Computed properties of YLuBiO2 (Cmmm)

YLuBiO2 was derived from Y2BiO2 (I4/mmm) by making a 1 + 1 superlattice of Y and Lu (110) planes.

Method
Structure relaxed by r2SCAN in the program VASP. Relaxed separately: PBEsol (VASP), the machine-learned potential MACE-MPA-0 and LAK (VASP).

Computing times, on virtual CPUs of a shared Intel Xeon server
Method | k-points | One run
r2SCAN (VASP) | 6×6×6 | 4.3 min on 6 CPUs
PBEsol (VASP) | 6×6×6 | 2.6 min on 4 CPUs
mBEEF (VASP) | 6×6×6 | 5.3 min on 4 CPUs
LAK (VASP) | 6×6×6 | 2.8 min on 12 CPUs
HSE06 (VASP) | 6×6×6 | 78 min on 16 CPUs
MACE-MPA-0 | n/a | under 1 s on 1 CPU
One run is the wall time to compute the 10-atom cell from scratch, at fixed geometry with those k-points, plus any analysis of its bands, orbitals and charges, which differs between methods. HSE06 (VASP) takes its exact exchange from every second k-point along each axis.

Optical values are for the mean permittivity over polarisations, from direct transitions, broadened by 0.1 eV or more, and lack excitons, local fields and phonons. They have a k-mesh of their own (8×8×8), which can leave them a few per cent off. Free electrons have Gaussian fillings of 0.2 eV here, and an assumed damping of 0.1 eV. In tests on transparent crystals, the index at 589 nm was typically 11% too high in PBEsol and 6% too high in r2SCAN. In tests on known metals, the reflectance of orange or red light was typically 5 points off, but up to 30 in coloured ones such as copper and gold. In tests on known crystals, the index and extinction at 193 nm were typically 0.1 off, and at times 0.6.

Structure
The crystal is orthorhombic (Cmmm). Its primitive cell in extended XYZ format, in Å:
10
Lattice="-5.4209 0 0 0 0 -5.4236 2.7104 -6.6849 0" pbc="T T T"
O -1.355 -3.342 -4.081
O 1.355 -3.342 -1.342
O 1.355 -3.342 -4.081
O -1.355 -3.342 -1.342
Lu -2.71 -2.275 0
Lu 0 -4.41 0
Y 0 -2.227 -2.712
Y -2.71 -4.458 -2.712
Bi 0 0 0
Bi -2.71 0 -2.712

Properties
Property | r2SCAN | PBEsol | MACE-MPA-0 | LAK
Formation energy (eV/atom) | −2.938 | −2.747 | −2.775 | −2.859
Volume per atom (Å³) | 19.65 | 19.14 | 19.84 | 20.54
Reflectance at 589 nm (%) | 8.0 | 13.7 | n/a | 9.4
Refractive index at 589 nm | 1.78 | 2.17 | n/a | 1.88
Extinction coefficient at 193 nm | 1.42 | 1.51 | n/a | 1.34
Bulk modulus (GPa) | n/a | n/a | 65 | n/a

It has no band gap in r2SCAN, and the states at the Fermi level are mainly Bi p. It has none in HSE06 either. With 8×8×8 k-points in place of 6×6×6, r2SCAN gives a reflectance at 589 nm of 1.8% and a refractive index at 589 nm of 1.24.

Stability
At 0 K, MACE-MPA-0 finds it unstable, with imaginary vibration at the zone centre (down to 34i cm⁻¹).